Relaxed structures: Mg2BiSb3O12

In Mg2BiSb3O12, every Bi atom was replaced by As or Ta. Each began in the structure of Mg2BiSb3O12, and the atoms and the lattice relaxed within its symmetry.

Mg2BiSb3O12 (Cmm2), relaxed in SCAN (VASP):
{"group": "Cmm2", "cell": {"a": 6.629, "b": 6.657, "c": 9.393}, "sites": [["Bi", "2a", 0, 0, 0.3332], ["Mg", "2a", 0, 0, 0.9969], ["Mg", "2b", 0, 0.5, 0.5034], ["O", "4d", 0.1945, 0, 0.5112], ["O", "4d", 0.1985, 0, 0.8295], ["O", "4d", 0.202, 0, 0.1613], ["O", "4e", 0, 0.3013, 0.6746], ["O", "4e", 0, 0.3102, 0.9968], ["O", "4e", 0, 0.3134, 0.3269], ["Sb", "2a", 0, 0, 0.6725], ["Sb", "2b", 0, 0.5, 0.1616], ["Sb", "2b", 0, 0.5, 0.8317]]}

Mg2Sb3AsO12 (Cmm2), relaxed in PBEsol (our DFT code):
{"group": "Cmm2", "cell": {"a": 6.526, "b": 6.546, "c": 9.153}, "sites": [["As", "2a", 0, 0, 0.6685], ["Mg", "2a", 0, 0, 0.9956], ["Mg", "2b", 0, 0.5, 0.5037], ["O", "4d", 0.1909, 0.5, 0.9961], ["O", "4d", 0.1966, 0.5, 0.3324], ["O", "4d", 0.2108, 0.5, 0.6682], ["O", "4e", 0, 0.1856, 0.5141], ["O", "4e", 0, 0.1901, 0.8171], ["O", "4e", 0, 0.1967, 0.1728], ["Sb", "2a", 0, 0, 0.3396], ["Sb", "2b", 0, 0.5, 0.1665], ["Sb", "2b", 0, 0.5, 0.8246]]}

Mg2Sb3AsO12 (Cmm2), relaxed in SCAN (VASP):
{"group": "Cmm2", "cell": {"a": 6.492, "b": 6.512, "c": 9.1}, "sites": [["As", "2a", 0, 0, 0.6685], ["Mg", "2a", 0, 0, 0.9957], ["Mg", "2b", 0, 0.5, 0.5036], ["O", "4d", 0.1909, 0.5, 0.9962], ["O", "4d", 0.197, 0.5, 0.3321], ["O", "4d", 0.211, 0.5, 0.6685], ["O", "4e", 0, 0.1858, 0.5136], ["O", "4e", 0, 0.1909, 0.8173], ["O", "4e", 0, 0.1971, 0.173], ["Sb", "2a", 0, 0, 0.3394], ["Sb", "2b", 0, 0.5, 0.1666], ["Sb", "2b", 0, 0.5, 0.8248]]}

Mg2TaSb3O12 (Cmm2), relaxed in PBEsol (our DFT code):
{"group": "Cmm2", "cell": {"a": 6.64, "b": 6.65, "c": 9.277}, "sites": [["Mg", "2a", 0, 0, 0.999], ["Mg", "2b", 0, 0.5, 0.5019], ["O", "4d", 0.191, 0.5, 0.0002], ["O", "4d", 0.1979, 0.5, 0.3293], ["O", "4d", 0.2, 0.5, 0.6753], ["O", "4e", 0, 0.1876, 0.4999], ["O", "4e", 0, 0.198, 0.17], ["O", "4e", 0, 0.2011, 0.8235], ["Sb", "2a", 0, 0, 0.3316], ["Sb", "2b", 0, 0.5, 0.1685], ["Sb", "2b", 0, 0.5, 0.8332], ["Ta", "2a", 0, 0, 0.6695]]}

Mg2TaSb3O12 (Cmm2), relaxed in SCAN (VASP):
{"group": "Cmm2", "cell": {"a": 6.608, "b": 6.613, "c": 9.235}, "sites": [["Mg", "2a", 0, 0, 0.9994], ["Mg", "2b", 0, 0.5, 0.5013], ["O", "4d", 0.1908, 0.5, 0.0004], ["O", "4d", 0.1984, 0.5, 0.3287], ["O", "4d", 0.1993, 0.5, 0.6752], ["O", "4e", 0, 0.1883, 0.499], ["O", "4e", 0, 0.1984, 0.1703], ["O", "4e", 0, 0.2012, 0.8247], ["Sb", "2a", 0, 0, 0.3313], ["Sb", "2b", 0, 0.5, 0.1684], ["Sb", "2b", 0, 0.5, 0.8335], ["Ta", "2a", 0, 0, 0.6693]]}
